Tetragonal Pb2InAsO6 from first principles

Pb2InAsO6 was modelled from Pb2InVO6 (Pmmm; itself made from PbTiO3 by substitution) by replacing V by Nb, then replacing Nb by As.

LDA: plane-wave DFT (VASP), gave the structure
MACE-MPA-0: machine-learned potential, relaxed for itself

Computing times, on virtual CPUs of a shared server
Method | k-points | One run
LDA (VASP) | 8×8×4 | 2.6 min on 1 CPU
MACE-MPA-0 | n/a | under 1 s on 1 CPU
One run is the wall time to compute the 10-atom cell from scratch, at fixed geometry with those k-points, plus any analysis of its bands, orbitals and charges, which differs between methods.

A machine-learned potential finds that this structure, once disturbed, distorts and gains at least 168 meV per atom. The density of states is a broadened average over interpolated bands, and can be 20% or more from the value at the Fermi level itself.

Property | LDA | MACE-MPA-0
Formation energy (eV/atom) | −1.447 | −1.259
Volume per atom (Å³) | 12.58 | 13.63
Density of states at E_F (states/eV per atom) | 0.04 | n/a

It has no band gap in LDA.

At 0 K, MACE-MPA-0 finds it unstable against strain.

The crystal is tetragonal (P4/mmm). Its primitive cell in extended XYZ format, in Å:
10
Lattice="4.0011 0 0 0 4.0011 0 0 0 7.8612" pbc="T T T"
O 2.001 2.001 6.121
O 2.001 0 0
O 0 2.001 0
O 2.001 2.001 1.74
O 2.001 0 3.931
O 0 2.001 3.931
As 2.001 2.001 0
In 2.001 2.001 3.931
Pb 0 0 5.852
Pb 0 0 2.009